Magnetic moments of V10NiSnSb4 (I422)

The starting structure is that of Zr10NiSnSb4 (I422), with Zr replaced by V.

Method
VASP relaxed the atoms and the lattice in PBE, with PBE PAW potentials (V_pv, Ni_pv, Sn_d, Sb), a 520 eV cutoff, Gaussian smearing of 0.1 eV and 6×6×6 k-points along the computed cell's own vectors. The spins are collinear and spin–orbit coupling is left out, so no moment has an orbital part. An atom's moment is the part within a sphere round it, so the atoms' moments needn't add up to the cell's.

Computing times, on virtual CPUs of a shared server
Method | k-points | Work | Runs | Total CPU time
PBE (VASP) | 6×6×6 | 1 cell of 16 atoms, relaxed | 5 | 12 h
A total includes any relaxation, mostly from another method's geometry, and further runs for band edges, spin states, other properties or references, whose cells and meshes can differ.

The PBE formation energy is against the pure elements, each relaxed by the same method, and has no fitted corrections. In a test on known compounds, such values lay typically 0.05 eV per atom from measured enthalpies, and over 0.18 in one case of ten. It doesn't show whether the crystal is stable against other compounds.

Structure
The crystal is tetragonal, I422 (No. 97), with a = 10.094 Å, c = 4.980 Å. These and the sites are of the conventional cell, and the computed one has 16 atoms.

Element | Site | Position | Spin moment in PBE (μB)
V | 16k | 0.2268, 0.0715, 0.2745 | 0.00
V | 4c | 0, 1/2, 0 | 0.00
Ni | 2b | 0, 0, 1/2 | 0.00
Sn | 2a | 0, 0, 0 | 0.00
Sb | 8j | 0.1681, 0.3319, 1/4 | 0.00

Results
Property | Method and value
Net spin moment of the 16-atom cell | PBE gives 0.00 μB
Formation energy | PBE gives −0.063 eV/atom
Volume | PBE gives 15.86 Å³ per atom

In PBE the state given has no atom with a moment of 0.1 μB or more, and no gap or one of under 0.1 eV. Its spins started with sizes of 2.5 μB on V and 1.5 μB on Ni. The crystal was first relaxed from a start with parallel spins, and two other patterns of signs were then tried at that geometry. Both ended with much the same moments as the first. An order that wasn't tried may lie lower. The relaxation kept the symmetry of the atoms and their starting spins. Any distortions of under 0.02 Å were then averaged out.